Relaxed structures: HfZrSn2S8

In a sheet of HfZrSn2S8, every S atom was replaced by Se or Te. Each began in the structure of HfZrSn2S8, and the atoms and the in-plane lattice relaxed within its symmetry.

A sheet of HfZrSn2S8, relaxed in r2SCAN (VASP):
12
Lattice="3.6609 0 0 0 12.7621 0 0 0 16.02" pbc="T T F"
S 0 4.268 6.482
S 1.83 0.955 6.605
S 1.83 7.441 6.581
S 0 10.66 6.62
Zr 1.83 3.153 7.857
Sn 0 6.391 8.048
Sn 1.83 9.579 8.036
Hf 0 0.02 8.132
S 0 2.178 9.399
S 1.83 5.288 9.437
S 0 8.529 9.502
S 1.83 11.731 9.53

A sheet of HfZrSn2S8, relaxed in PBEsol (VASP):
12
Lattice="3.6228 0 0 0 12.6336 0 0 0 16.02" pbc="T T F"
S 0 4.222 6.431
S 1.811 0.9 6.615
S 1.811 7.367 6.569
S 0 10.585 6.633
Zr 1.811 3.107 7.791
Sn 0 6.319 8.049
Sn 1.811 9.486 8.04
Hf 0 0.035 8.19
S 0 2.21 9.381
S 1.811 5.192 9.424
S 0 8.44 9.521
S 1.811 11.622 9.583

A sheet of HfZrSn2S8, relaxed in r2SCAN+rVV10 (VASP):
12
Lattice="3.6484 0 0 0 12.7104 0 0 0 16.02" pbc="T T F"
S 0 4.25 6.476
S 1.824 0.949 6.605
S 1.824 7.411 6.572
S 0 10.619 6.614
Zr 1.824 3.142 7.861
Sn 0 6.364 8.043
Sn 1.824 9.539 8.032
Hf 0 0.019 8.136
S 0 2.172 9.407
S 1.824 5.269 9.442
S 0 8.493 9.502
S 1.824 11.679 9.538

A sheet of HfZrSn2S8, relaxed in WC (SIESTA):
12
Lattice="3.6473 0 0 0 12.704 0 0 0 16.02" pbc="T T F"
S 0 4.221 6.415
S 1.824 7.406 6.548
S 1.824 0.908 6.615
S 0 10.666 6.618
Zr 1.824 3.122 7.786
Sn 0 6.343 8.049
Sn 1.824 9.547 8.04
Hf 0 0.043 8.197
S 0 2.223 9.383
S 1.824 5.197 9.442
S 0 8.486 9.541
S 1.824 11.709 9.594

A sheet of HfZrSn2Se8, relaxed in r2SCAN (VASP):
12
Lattice="3.8062 0 0 0 13.2837 0 0 0 16.331" pbc="T T F"
Se 0 4.42 6.512
Se 1.903 0.977 6.649
Se 1.903 7.744 6.628
Se 0 11.123 6.68
Zr 1.903 3.265 7.992
Sn 0 6.644 8.208
Sn 1.903 9.977 8.201
Hf 0 0.042 8.31
Se 0 2.287 9.671
Se 1.903 5.471 9.698
Se 0 8.876 9.78
Se 1.903 12.234 9.815

A sheet of HfZrSn2Se8, relaxed in PBEsol (VASP):
12
Lattice="3.7606 0 0 0 13.131 0 0 0 16.331" pbc="T T F"
Se 0 4.37 6.46
Se 1.88 7.653 6.619
Se 1.88 0.913 6.652
Se 0 11.035 6.691
Zr 1.88 3.208 7.921
Sn 0 6.561 8.218
Sn 1.88 9.866 8.201
Hf 0 0.061 8.368
Se 0 2.322 9.655
Se 1.88 5.352 9.687
Se 0 8.775 9.802
Se 1.88 12.104 9.868

A sheet of HfZrSn2Se8, relaxed in r2SCAN+rVV10 (VASP):
12
Lattice="3.7909 0 0 0 13.222 0 0 0 16.331" pbc="T T F"
Se 0 4.404 6.505
Se 1.895 0.972 6.642
Se 1.895 7.708 6.625
Se 0 11.069 6.674
Zr 1.895 3.252 7.993
Sn 0 6.612 8.21
Sn 1.895 9.929 8.201
Hf 0 0.04 8.307
Se 0 2.279 9.676
Se 1.895 5.445 9.706
Se 0 8.834 9.786
Se 1.895 12.176 9.819

A sheet of HfZrSn2Se8, relaxed in WC (SIESTA):
12
Lattice="3.7973 0 0 0 13.2399 0 0 0 16.331" pbc="T T F"
Se 0 4.383 6.463
Se 1.899 0.947 6.644
Se 1.899 7.713 6.597
Se 0 11.132 6.665
Zr 1.899 3.242 7.943
Sn 0 6.606 8.217
Sn 1.899 9.955 8.199
Hf 0 0.061 8.352
Se 0 2.319 9.668
Se 1.899 5.394 9.716
Se 0 8.847 9.818
Se 1.899 12.22 9.861

A sheet of HfZrSn2Te8, relaxed in r2SCAN (VASP):
12
Lattice="4.0394 0 0 0 14.3225 0 0 0 16.613" pbc="T T F"
Te 0 4.713 6.487
Te 2.02 1.057 6.581
Te 2.02 8.368 6.586
Te 0 12.051 6.675
Zr 2.02 3.486 8.142
Sn 0 7.177 8.345
Hf 0 0.092 8.44
Sn 2.02 10.748 8.353
Te 0 2.457 10.028
Te 2.02 5.83 9.986
Te 0 9.564 10.11
Te 2.02 13.23 10.112

A sheet of HfZrSn2Te8, relaxed in PBEsol (VASP):
12
Lattice="3.9458 0 0 0 14.0076 0 0 0 16.613" pbc="T T F"
Te 0 4.554 6.449
Te 1.973 1.002 6.545
Te 1.973 8.198 6.526
Te 0 11.848 6.684
Zr 1.973 3.373 8.134
Sn 0 7.01 8.3
Sn 1.973 10.504 8.377
Hf 0 0.126 8.468
Te 1.973 5.645 9.978
Te 0 2.458 10.075
Te 0 9.323 10.151
Te 1.973 13.002 10.16

A sheet of HfZrSn2Te8, relaxed in r2SCAN+rVV10 (VASP):
12
Lattice="4.0125 0 0 0 14.2399 0 0 0 16.613" pbc="T T F"
Te 0 4.684 6.486
Te 2.006 1.061 6.565
Te 2.006 8.32 6.576
Te 0 11.982 6.663
Zr 2.006 3.466 8.159
Sn 0 7.136 8.34
Hf 0 0.091 8.427
Sn 2.006 10.685 8.356
Te 0 2.436 10.045
Te 2.006 5.796 9.999
Te 0 9.506 10.118
Te 2.006 13.155 10.113

A sheet of HfZrSn2Te8, relaxed in WC (SIESTA):
12
Lattice="3.9841 0 0 0 14.1212 0 0 0 16.613" pbc="T T F"
Te 1.992 1.039 6.543
Te 0 4.58 6.452
Te 1.992 8.258 6.512
Te 0 11.941 6.651
Zr 1.992 3.415 8.153
Sn 0 7.057 8.305
Sn 1.992 10.598 8.373
Hf 0 0.115 8.45
Te 1.992 5.696 10.012
Te 0 2.45 10.079
Te 0 9.404 10.163
Te 1.992 13.111 10.154

A sheet of HfZrSn2Se8, held on the lattice of HfZrSn2S8, relaxed in r2SCAN (VASP):
12
Lattice="3.6608 0 0 0 12.7618 0 0 0 16.02" pbc="T T F"
Se 0 4.256 6.274
Se 1.83 0.941 6.432
Se 1.83 7.438 6.43
Se 0 10.677 6.458
Zr 1.83 3.16 7.84
Sn 1.83 9.589 8.048
Hf 0 0.029 8.135
Sn 0 6.371 8.052
Se 0 2.206 9.56
Se 1.83 5.251 9.611
Se 0 8.521 9.671
Se 1.83 11.751 9.718

A sheet of HfZrSn2Se8, held on the lattice of HfZrSn2S8, relaxed in PBEsol (VASP):
12
Lattice="3.6228 0 0 0 12.6335 0 0 0 16.02" pbc="T T F"
Se 0 4.218 6.23
Se 1.811 0.89 6.434
Se 1.811 7.355 6.424
Se 0 10.604 6.456
Zr 1.811 3.114 7.783
Sn 1.811 9.496 8.042
Sn 0 6.301 8.071
Hf 0 0.043 8.179
Se 0 2.233 9.545
Se 1.811 5.148 9.613
Se 0 8.442 9.69
Se 1.811 11.641 9.761

A sheet of HfZrSn2Se8, held on the lattice of HfZrSn2S8, relaxed in r2SCAN+rVV10 (VASP):
12
Lattice="3.6483 0 0 0 12.7105 0 0 0 16.02" pbc="T T F"
Se 0 4.238 6.275
Se 1.824 0.942 6.428
Se 1.824 7.406 6.425
Se 0 10.635 6.446
Zr 1.824 3.15 7.852
Sn 1.824 9.55 8.041
Hf 0 0.026 8.13
Sn 0 6.344 8.052
Se 0 2.193 9.57
Se 1.824 5.233 9.621
Se 0 8.489 9.669
Se 1.824 11.701 9.718

A sheet of HfZrSn2Se8, held on the lattice of HfZrSn2S8, relaxed in WC (SIESTA):
12
Lattice="3.6474 0 0 0 12.7035 0 0 0 16.02" pbc="T T F"
Se 0 4.22 6.23
Se 1.824 0.917 6.424
Se 1.824 7.395 6.398
Se 0 10.667 6.43
Zr 1.824 3.14 7.805
Sn 1.824 9.552 8.039
Sn 0 6.329 8.066
Hf 0 0.042 8.166
Se 0 2.226 9.562
Se 1.824 5.178 9.641
Se 0 8.486 9.709
Se 1.824 11.717 9.759
